Relaxed structures: SrCa2Zn2

In SrCa2Zn2, every Sr atom was replaced by Ba or Eu. Each began in the structure of SrCa2Zn2, and the atoms and the lattice relaxed within its symmetry.

SrCa2Zn2 (Cmmm), relaxed in PBEsol+U (VASP):
{"group": "Cmmm", "cell": {"a": 4.427, "b": 16.274, "c": 4.233}, "sites": [["Ca", "4j", 0, 0.3449, 0.5], ["Sr", "2a", 0, 0, 0], ["Zn", "4i", 0, 0.2071, 0]]}

SrCa2Zn2 (Cmmm), relaxed in SOGGA (VASP):
{"group": "Cmmm", "cell": {"a": 4.421, "b": 16.278, "c": 4.229}, "sites": [["Ca", "4j", 0, 0.3451, 0.5], ["Sr", "2a", 0, 0, 0], ["Zn", "4i", 0, 0.2076, 0]]}

SrCa2Zn2 (Cmmm), relaxed in HSE06 (our DFT code):
{"group": "Cmmm", "cell": {"a": 4.503, "b": 16.619, "c": 4.409}, "sites": [["Ca", "4j", 0, 0.3452, 0.5], ["Sr", "2a", 0, 0, 0], ["Zn", "4i", 0, 0.2087, 0]]}

SrCa2Zn2 (Cmmm), relaxed in HISS (our DFT code):
{"group": "Cmmm", "cell": {"a": 4.501, "b": 16.63, "c": 4.438}, "sites": [["Ca", "4j", 0, 0.3452, 0.5], ["Sr", "2a", 0, 0, 0], ["Zn", "4i", 0, 0.2099, 0]]}

BaCa2Zn2 (Cmmm), relaxed in SOGGA (VASP):
{"group": "Cmmm", "cell": {"a": 4.445, "b": 16.593, "c": 4.298}, "sites": [["Ba", "2a", 0, 0, 0], ["Ca", "4j", 0, 0.3411, 0.5], ["Zn", "4i", 0, 0.2085, 0]]}

BaCa2Zn2 (Cmmm), relaxed in HSE06 (our DFT code):
{"group": "Cmmm", "cell": {"a": 4.518, "b": 16.94, "c": 4.558}, "sites": [["Ba", "2a", 0, 0, 0], ["Ca", "4j", 0, 0.3404, 0.5], ["Zn", "4i", 0, 0.2107, 0]]}

BaCa2Zn2 (Cmmm), relaxed in HISS (our DFT code):
{"group": "Cmmm", "cell": {"a": 4.517, "b": 16.898, "c": 4.595}, "sites": [["Ba", "2a", 0, 0, 0], ["Ca", "4j", 0, 0.3407, 0.5], ["Zn", "4i", 0, 0.2119, 0]]}

EuCa2Zn2 (Cmmm), spin-polarized, relaxed in PBEsol+U (VASP):
{"group": "Cmmm", "cell": {"a": 4.434, "b": 15.881, "c": 4.193}, "sites": [["Ca", "4j", 0, 0.3478, 0.5], ["Eu", "2a", 0, 0, 0], ["Zn", "4i", 0, 0.2058, 0]]}

EuCa2Zn2 (Cmmm), spin-polarized, relaxed in SOGGA (VASP):
{"group": "Cmmm", "cell": {"a": 4.437, "b": 15.434, "c": 4.138}, "sites": [["Ca", "4j", 0, 0.3523, 0.5], ["Eu", "2a", 0, 0, 0], ["Zn", "4i", 0, 0.2053, 0]]}

EuCa2Zn2 (Cmmm), spin-polarized, relaxed in r2SCAN (our DFT code):
{"group": "Cmmm", "cell": {"a": 4.472, "b": 15.717, "c": 4.27}, "sites": [["Ca", "4j", 0, 0.3496, 0.5], ["Eu", "2a", 0, 0, 0], ["Zn", "4i", 0, 0.2065, 0]]}

EuCa2Zn2 (Cmmm), spin-polarized, relaxed in HSE06 (our DFT code):
{"group": "Cmmm", "cell": {"a": 4.496, "b": 16.503, "c": 4.342}, "sites": [["Ca", "4j", 0, 0.3466, 0.5], ["Eu", "2a", 0, 0, 0], ["Zn", "4i", 0, 0.2063, 0]]}

EuCa2Zn2 (Cmmm), spin-polarized, relaxed in HISS (our DFT code):
{"group": "Cmmm", "cell": {"a": 4.481, "b": 16.416, "c": 4.425}, "sites": [["Ca", "4j", 0, 0.3465, 0.5], ["Eu", "2a", 0, 0, 0], ["Zn", "4i", 0, 0.2082, 0]]}
